Relaxed structures: Y2Si2O7

The amount of Cr in Y2Si2O7 was varied, by putting it in place of one Si atom in cells of 55, 33 and 22 atoms. In each cell the atoms and the lattice relaxed.

Y2Si2O7 (C2/m), relaxed in LDA+U (VASP):
{"group": "C2/m", "cell": {"a": 6.807, "b": 8.882, "c": 4.708, "beta": 101.66}, "sites": [["O", "2c", 0, 0, 0.5], ["O", "4i", 0.116, 0.5, 0.283], ["O", "8j", 0.2376, 0.151, 0.2215], ["Si", "4i", 0.2207, 0, 0.4134], ["Y", "4g", 0, 0.3056, 0]]}

Y2Si2O7 (C2/m), relaxed in HSE12 (our DFT code):
{"group": "C2/m", "cell": {"a": 6.853, "b": 8.983, "c": 4.727, "beta": 101.87}, "sites": [["O", "2c", 0, 0, 0.5], ["O", "4i", 0.1201, 0.5, 0.2868], ["O", "8j", 0.2348, 0.1486, 0.2214], ["Si", "4i", 0.2176, 0, 0.4116], ["Y", "4g", 0, 0.3073, 0]]}

Cr substituting for Si in Y2Si2O7 (C2/m), 10% Cr, spin-polarized, relaxed in HSE06 (our DFT code):
55
Lattice="0 9.0178 0 -7.832 0 4.6832 1.4919 -4.5089 9.323" pbc="T T T"
Si -2.333 4.509 1.919
O -0.499 0 2.353
O -3.905 4.509 2.357
Si -2.068 0 2.752
O -1.504 4.509 3.315
O -4.951 0 3.358
O -2.374 1.339 3.644
O -5.801 3.172 3.631
O -5.801 5.846 3.631
O -2.374 7.679 3.644
Y -4.384 1.763 4.649
Y -0.961 2.775 4.648
Y -0.961 6.243 4.648
Y -4.384 7.255 4.649
O 0.408 -1.344 5.701
O 0.408 1.344 5.701
O -6.395 1.46 5.659
O -2.989 3.172 5.696
O -2.989 5.846 5.696
O -6.395 7.557 5.659
O -7.296 4.509 6.021
O -0.418 4.509 5.994
O -3.988 0 6.064
Cr -6.611 0 6.586
Si 0.077 0 6.566
Si -3.299 4.509 6.583
O -1.521 0 6.922
O -4.883 4.509 6.979
Si -3.08 0 7.427
Si -6.457 4.509 7.415
Si 0.398 4.509 7.397
O 0.883 0 7.975
O -2.489 4.509 7.99
O -5.861 0 8.148
O 0.097 -3.173 8.286
O -3.335 -1.343 8.319
O -3.335 1.343 8.319
O -6.747 3.172 8.313
O 0.097 3.173 8.286
O -6.747 5.845 8.313
Y -1.936 -2.781 9.328
Y 1.473 -1.716 9.301
Y 1.473 1.716 9.301
Y -1.936 2.781 9.328
Y -5.366 -1.755 9.401
Y -5.366 1.755 9.401
O -3.952 -3.172 10.392
O -0.553 -1.339 10.354
O -0.553 1.339 10.354
O -3.952 3.172 10.392
O -4.822 0 10.693
O -1.405 4.509 10.676
Si -4.263 4.509 11.275
O -5.851 4.509 11.662
Si -3.993 0 12.081

Cr substituting for Si in Y2Si2O7 (C2/m), 10% Cr, spin-polarized, relaxed in PBEsol (our DFT code):
55
Lattice="0 8.9869 0 -7.8009 0 4.6773 1.4979 -4.4934 9.3313" pbc="T T T"
Si -2.311 4.493 1.925
O -0.456 0 2.321
O -3.888 4.493 2.375
Si -2.031 0 2.735
O -1.474 4.493 3.326
O -4.916 0 3.367
O -2.352 1.34 3.639
O -5.796 3.147 3.629
O -5.796 5.839 3.629
O -2.352 7.647 3.639
Y -4.361 1.768 4.636
Y -0.947 2.757 4.649
Y -0.947 6.23 4.649
Y -4.361 7.219 4.636
O 0.423 -1.354 5.712
O 0.423 1.354 5.712
O -6.351 1.48 5.656
O -2.961 3.147 5.691
O -2.961 5.84 5.691
O -6.351 7.506 5.656
O -7.288 4.493 6.009
O -0.427 4.493 5.987
O -4.041 0 6.074
Cr -6.509 0 6.575
Si 0.082 0 6.575
Si -3.268 4.493 6.581
O -1.536 0 6.887
O -4.861 4.493 6.964
Si -3.092 0 7.427
Si -6.44 4.493 7.408
Si 0.39 4.493 7.399
O 0.878 0 8
O -2.462 4.493 8
O -5.832 0 8.177
O 0.092 -3.149 8.291
O -3.33 -1.353 8.324
O -3.33 1.353 8.324
O 0.092 3.149 8.291
O -6.721 3.15 8.314
O -6.721 5.837 8.314
Y -1.92 -2.767 9.333
Y 1.472 -1.72 9.316
Y 1.472 1.72 9.316
Y -1.92 2.767 9.333
Y -5.34 -1.757 9.408
Y -5.34 1.757 9.408
O -3.912 -3.148 10.399
O -0.536 -1.347 10.363
O -0.536 1.347 10.363
O -3.912 3.148 10.399
O -4.808 0 10.69
O -1.387 4.493 10.669
Si -4.223 4.493 11.283
O -5.82 4.493 11.661
Si -3.981 0 12.087

Cr substituting for Si in Y2Si2O7 (C2/m), 10% Cr, spin-polarized, relaxed in r2SCAN (our DFT code):
55
Lattice="0 9.0103 0 -7.8455 0 4.6712 1.5101 -4.5052 9.3251" pbc="T T T"
Si -2.338 4.505 1.924
O -0.489 0 2.34
O -3.912 4.505 2.363
Si -2.06 0 2.738
O -1.504 4.505 3.317
O -4.963 0 3.358
O -2.374 1.337 3.632
O -5.821 3.167 3.616
O -5.821 5.843 3.616
O -2.374 7.673 3.632
Y -4.386 1.772 4.637
Y -0.953 2.764 4.644
Y -0.953 6.246 4.644
Y -4.386 7.238 4.637
O 0.422 -1.345 5.71
O 0.422 1.345 5.71
O -6.392 1.474 5.656
O -2.98 3.167 5.696
O -2.98 5.843 5.696
O -6.392 7.536 5.656
O -7.307 4.505 6.007
O -0.406 4.505 5.987
O -4.007 0 6.061
Cr -6.594 0 6.579
Si 0.082 0 6.572
Si -3.297 4.505 6.58
O -1.524 0 6.905
O -4.885 4.505 6.961
Si -3.085 0 7.416
Si -6.462 4.505 7.397
Si 0.41 4.505 7.389
O 0.883 0 7.985
O -2.49 4.505 7.989
O -5.869 0 8.159
O 0.104 -3.169 8.278
O -3.339 -1.344 8.309
O -3.339 1.344 8.309
O -6.753 3.169 8.297
O 0.104 3.169 8.278
O -6.753 5.842 8.297
Y -1.928 -2.772 9.323
Y 1.487 -1.722 9.306
Y 1.487 1.722 9.306
Y -1.928 2.772 9.323
Y -5.366 -1.764 9.399
Y -5.366 1.764 9.399
O -3.938 -3.168 10.396
O -0.539 -1.339 10.36
O -0.539 1.339 10.36
O -3.938 3.168 10.396
O -4.814 0 10.683
O -1.387 4.505 10.667
Si -4.255 4.505 11.276
O -5.849 4.505 11.649
Si -3.989 0 12.072

Cr substituting for Si in Y2Si2O7 (C2/m), 10% Cr, spin-polarized, relaxed in HSE12 (our DFT code):
55
Lattice="0 9.0026 0 -7.8186 0 4.6705 1.4933 -4.5013 9.3041" pbc="T T T"
Si -2.329 4.501 1.915
O -0.499 0 2.348
O -3.899 4.501 2.351
Si -2.065 0 2.745
O -4.943 0 3.349
O -1.502 4.501 3.307
O -2.37 1.335 3.634
O -5.791 3.168 3.62
O -5.791 5.835 3.62
O -2.37 7.667 3.634
Y -4.376 1.761 4.638
Y -0.958 2.769 4.638
Y -0.958 6.233 4.638
Y -4.376 7.242 4.638
O -6.384 1.456 5.646
O -6.384 7.547 5.646
O 0.41 -1.341 5.69
O 0.41 1.341 5.69
O -2.982 3.168 5.684
O -2.982 5.835 5.684
O -7.282 4.501 6.006
O -0.413 4.501 5.981
O -3.979 0 6.05
Cr -6.6 0 6.571
Si 0.079 0 6.553
Si -3.292 4.501 6.568
O -1.516 0 6.907
O -4.873 4.501 6.962
Si -3.073 0 7.409
Si -6.445 4.501 7.396
Si 0.401 4.501 7.38
O 0.883 0 7.959
O -2.484 4.501 7.972
O -5.85 0 8.129
O 0.1 -3.169 8.268
O -3.328 -1.34 8.299
O -3.328 1.34 8.299
O -6.734 3.168 8.292
O 0.1 3.169 8.268
O -6.734 5.835 8.292
Y -1.93 -2.775 9.308
Y 1.475 -1.714 9.282
Y 1.475 1.714 9.282
Y -1.93 2.775 9.308
Y -5.354 -1.753 9.379
Y -5.354 1.753 9.379
O -0.548 -1.335 10.333
O -0.548 1.335 10.333
O -3.942 -3.168 10.371
O -3.942 3.168 10.371
O -4.809 0 10.669
O -1.399 4.501 10.653
Si -4.252 4.501 11.25
O -5.838 4.501 11.635
Si -3.983 0 12.054

Cr substituting for Si in Y2Si2O7 (C2/m), 16.7% Cr, spin-polarized, relaxed in HSE06 (our DFT code):
33
Lattice="-5.8904 0 -4.6646 -4.4023 -4.516 4.6948 -4.4023 4.516 4.6948" pbc="T T T"
Cr -4.662 0 -2.761
O -6.378 0 -2.283
Si -7.953 0 -1.9
O -3.909 0 -1.198
O -8.274 -1.34 -1.024
O -8.274 1.34 -1.024
Y -6.846 -2.752 -0.03
Y -6.846 2.752 -0.03
O -8.848 -3.054 1.009
O -8.848 3.054 1.009
O -5.47 -1.344 1.054
O -5.47 1.344 1.054
O -9.764 0 1.387
O -2.889 0 1.369
Si -5.775 0 1.932
O -7.352 0 2.339
Si -8.921 0 2.775
O -4.965 0 3.34
O -11.863 0 3.381
O -5.791 -3.175 3.668
O -9.213 -1.334 3.678
O -9.213 1.334 3.678
O -5.791 3.175 3.668
Y -4.416 -1.715 4.679
Y -4.416 1.715 4.679
Y -7.823 -2.766 4.76
Y -7.823 2.766 4.76
O -6.434 -1.335 5.753
O -6.434 1.335 5.753
O -10.838 0 6.094
Si -6.767 0 6.631
O -8.373 0 6.965
Si -9.939 0 7.464

Cr substituting for Si in Y2Si2O7 (C2/m), 16.7% Cr, spin-polarized, relaxed in PBEsol (our DFT code):
33
Lattice="-5.8641 0 -4.6798 -4.3706 -4.5039 4.6948 -4.3706 4.5039 4.6948" pbc="T T T"
Cr -4.549 0 -2.779
O -6.297 0 -2.32
Si -7.878 0 -1.932
O -3.886 0 -1.171
O -8.22 -1.343 -1.046
O -8.22 1.343 -1.046
Y -6.811 -2.73 -0.048
Y -6.811 2.73 -0.048
O -8.786 -3.016 1.002
O -8.786 3.016 1.002
O -5.429 -1.355 1.054
O -5.429 1.355 1.054
O -9.726 0 1.37
O -2.867 0 1.356
Si -5.725 0 1.933
O -7.308 0 2.335
Si -8.882 0 2.767
O -4.913 0 3.348
O -11.815 0 3.385
O -5.765 -3.151 3.665
O -9.169 -1.338 3.679
O -9.169 1.338 3.679
O -5.765 3.151 3.665
Y -4.382 -1.714 4.679
Y -4.382 1.714 4.679
Y -7.773 -2.751 4.763
Y -7.773 2.751 4.763
O -6.377 -1.343 5.753
O -6.377 1.343 5.753
O -10.867 0 6.108
Si -6.724 0 6.628
O -8.353 0 6.902
Si -9.909 0 7.459

Cr substituting for Si in Y2Si2O7 (C2/m), 16.7% Cr, spin-polarized, relaxed in r2SCAN (our DFT code):
33
Lattice="-5.9116 0 -4.6757 -4.4046 -4.5128 4.6889 -4.4046 4.5128 4.6889" pbc="T T T"
Cr -4.65 0 -2.766
O -6.386 0 -2.295
Si -7.966 0 -1.923
O -3.922 0 -1.185
O -8.298 -1.34 -1.048
O -8.298 1.34 -1.048
Y -6.861 -2.739 -0.048
Y -6.861 2.739 -0.048
O -8.857 -3.036 1.002
O -8.857 3.036 1.002
O -5.476 -1.346 1.054
O -5.476 1.346 1.054
O -9.784 0 1.369
O -2.885 0 1.359
Si -5.784 0 1.93
O -7.366 0 2.325
Si -8.937 0 2.755
O -4.975 0 3.338
O -11.902 0 3.371
O -5.804 -3.17 3.652
O -9.232 -1.333 3.66
O -9.232 1.333 3.66
O -5.804 3.17 3.652
Y -4.419 -1.721 4.673
Y -4.419 1.721 4.673
Y -7.833 -2.753 4.754
Y -7.833 2.753 4.754
O -6.432 -1.335 5.753
O -6.432 1.335 5.753
O -10.875 0 6.08
Si -6.777 0 6.627
O -8.392 0 6.932
Si -9.958 0 7.442

Cr substituting for Si in Y2Si2O7 (C2/m), 16.7% Cr, spin-polarized, relaxed in HSE12 (our DFT code):
33
Lattice="-5.8843 0 -4.6567 -4.3946 -4.508 4.6828 -4.3946 4.508 4.6828" pbc="T T T"
Cr -4.66 0 -2.754
O -6.372 0 -2.278
Si -7.945 0 -1.899
O -3.904 0 -1.198
O -8.265 -1.337 -1.026
O -8.265 1.337 -1.026
Y -6.837 -2.747 -0.033
Y -6.837 2.747 -0.033
O -8.836 -3.052 1.003
O -8.836 3.052 1.003
O -5.462 -1.34 1.05
O -5.462 1.34 1.05
O -9.749 0 1.38
O -2.884 0 1.365
Si -5.767 0 1.926
O -7.341 0 2.33
Si -8.908 0 2.764
O -4.959 0 3.33
O -11.846 0 3.369
O -5.783 -3.17 3.656
O -9.199 -1.33 3.665
O -9.199 1.33 3.665
O -5.783 3.17 3.656
Y -7.81 -2.76 4.747
Y -4.408 -1.713 4.667
Y -4.408 1.713 4.667
Y -7.81 2.76 4.747
O -6.422 -1.331 5.739
O -6.422 1.331 5.739
O -10.817 0 6.075
Si -6.755 0 6.615
O -8.358 0 6.949
Si -9.922 0 7.443

Cr substituting for Si in Y2Si2O7 (C2/m), 25% Cr, spin-polarized, relaxed in HSE06 (our DFT code):
22
Lattice="-6.8704 0 0.0181 2.464 -4.5197 4.6951 2.464 4.5197 4.6951" pbc="T T T"
O -3.034 0 1.383
Cr -5.677 0 1.924
O -0.566 0 2.231
Si -2.117 0 2.742
O -4.965 0 3.502
O -2.382 -1.337 3.646
O -2.382 1.337 3.646
O 1.087 -3.181 3.677
O 1.087 3.181 3.677
Y -0.954 -2.755 4.656
Y 2.461 -1.732 4.739
Y 2.461 1.732 4.739
Y -0.954 2.755 4.656
O -2.941 -3.057 5.711
O -2.941 3.057 5.711
O 0.415 -1.34 5.753
O 0.415 1.34 5.753
O 3.016 0 6.084
Si 0.122 0 6.644
O -1.449 0 7.078
Si 3.848 0 7.478
O 0.952 0 8.043

Cr substituting for Si in Y2Si2O7 (C2/m), 25% Cr, spin-polarized, relaxed in PBEsol (our DFT code):
22
Lattice="-6.8395 0 0.0081 2.4597 -4.5041 4.7022 2.4597 4.5041 4.7022" pbc="T T T"
O -3.064 0 1.387
Cr -5.607 0 1.913
O -0.553 0 2.181
Si -2.101 0 2.73
O -4.954 0 3.52
O -2.367 -1.342 3.643
O -2.367 1.342 3.643
O 1.076 -3.159 3.685
O 1.076 3.159 3.685
Y -0.942 -2.735 4.659
Y 2.455 -1.735 4.746
Y 2.455 1.735 4.746
Y -0.942 2.735 4.659
O -2.908 -3.022 5.718
O -2.908 3.022 5.718
O 0.432 -1.35 5.762
O 0.432 1.35 5.762
O 2.992 0 6.084
Si 0.146 0 6.655
O -1.433 0 7.082
Si 3.826 0 7.487
O 0.974 0 8.066

Cr substituting for Si in Y2Si2O7 (C2/m), 25% Cr, spin-polarized, relaxed in r2SCAN (our DFT code):
22
Lattice="-6.8885 0 0.0051 2.4794 -4.5138 4.7017 2.4794 4.5138 4.7017" pbc="T T T"
O -3.053 0 1.378
Cr -5.674 0 1.919
O -0.568 0 2.202
Si -2.118 0 2.727
O -4.988 0 3.514
O -2.387 -1.336 3.634
O -2.387 1.336 3.634
O 1.093 -3.176 3.676
O 1.093 3.176 3.676
Y -0.945 -2.741 4.652
Y 2.476 -1.741 4.75
Y 2.476 1.741 4.75
Y -0.945 2.741 4.652
O -2.925 -3.038 5.718
O -2.925 3.038 5.718
O 0.432 -1.342 5.766
O 0.432 1.342 5.766
O 3.038 0 6.09
Si 0.136 0 6.655
O -1.439 0 7.079
Si 3.872 0 7.482
O 0.966 0 8.055

Cr substituting for Si in Y2Si2O7 (C2/m), 25% Cr, spin-polarized, relaxed in LDA+U (VASP):
22
Lattice="-6.7509 0 -0.0043 2.4365 -4.4673 4.6955 2.4365 4.4673 4.6955" pbc="T T T"
O -3.108 0 1.407
Cr -5.457 0 1.887
O -0.542 0 2.096
Si -2.062 0 2.694
O 1.833 0 3.541
O -2.326 -1.331 3.618
O -2.326 1.331 3.618
O 1.064 -3.129 3.68
O 1.064 3.129 3.68
Y -0.92 -2.695 4.641
Y -0.92 2.695 4.641
Y 2.43 -1.726 4.739
Y 2.43 1.726 4.739
O -2.844 -2.956 5.713
O -2.844 2.956 5.713
O 0.444 -1.349 5.763
O 0.444 1.349 5.763
O 2.949 0 6.074
Si 0.171 0 6.652
O -1.4 0 7.067
Si 3.778 0 7.473
O 0.987 0 8.064

Cr substituting for Si in Y2Si2O7 (C2/m), 25% Cr, spin-polarized, relaxed in HSE12 (our DFT code):
22
Lattice="-6.8605 0 0.0155 2.4622 -4.512 4.6865 2.4622 4.512 4.6865" pbc="T T T"
O -3.028 0 1.38
Cr -5.669 0 1.919
O -0.564 0 2.228
Si -2.113 0 2.735
O -4.958 0 3.494
O -2.378 -1.333 3.636
O -2.378 1.333 3.636
O 1.087 -3.177 3.669
O 1.087 3.177 3.669
Y -0.95 -2.75 4.646
Y -0.95 2.75 4.646
Y 2.46 -1.73 4.731
Y 2.46 1.73 4.731
O -2.934 -3.055 5.698
O 0.417 -1.337 5.742
O 0.417 1.337 5.742
O -2.934 3.055 5.698
O 3.015 0 6.073
Si 0.124 0 6.631
O -1.444 0 7.063
Si 3.846 0 7.464
O 0.953 0 8.026
